Relaxed structures: Mg3ZnO4

Biaxial strain was applied to Mg3ZnO4 in the (001) plane. Positive strain is tensile. The atoms and the rest of the lattice relaxed, so that the only stress is the imposed one.

Mg3ZnO4 (Pm-3m), -1% biaxial strain in the (001) plane, relaxed in PBE (VASP):
{"group": "P4/mmm", "cell": {"a": 4.23, "c": 4.308}, "sites": [["Mg", "1c", 0.5, 0.5, 0], ["Mg", "2e", 0, 0.5, 0.5], ["O", "1b", 0, 0, 0.5], ["O", "1d", 0.5, 0.5, 0.5], ["O", "2f", 0, 0.5, 0], ["Zn", "1a", 0, 0, 0]]}

Mg3ZnO4 (Pm-3m), +1% biaxial strain in the (001) plane, relaxed in PBE (VASP):
{"group": "P4/mmm", "cell": {"a": 4.315, "c": 4.239}, "sites": [["Mg", "1c", 0.5, 0.5, 0], ["Mg", "2e", 0, 0.5, 0.5], ["O", "1b", 0, 0, 0.5], ["O", "1d", 0.5, 0.5, 0.5], ["O", "2f", 0, 0.5, 0], ["Zn", "1a", 0, 0, 0]]}

Mg3ZnO4 (Pm-3m), +2% biaxial strain in the (001) plane, relaxed in PBE (VASP):
{"group": "P4/mmm", "cell": {"a": 4.358, "c": 4.208}, "sites": [["Mg", "1c", 0.5, 0.5, 0], ["Mg", "2e", 0, 0.5, 0.5], ["O", "1b", 0, 0, 0.5], ["O", "1d", 0.5, 0.5, 0.5], ["O", "2f", 0, 0.5, 0], ["Zn", "1a", 0, 0, 0]]}

Mg3ZnO4 (Pm-3m), +2% biaxial strain in the (001) plane, other dimensions held, relaxed in PBE (VASP):
{"group": "P4/mmm", "cell": {"a": 4.358, "c": 4.273}, "sites": [["Mg", "1c", 0.5, 0.5, 0], ["Mg", "2e", 0, 0.5, 0.5], ["O", "1b", 0, 0, 0.5], ["O", "1d", 0.5, 0.5, 0.5], ["O", "2f", 0, 0.5, 0], ["Zn", "1a", 0, 0, 0]]}
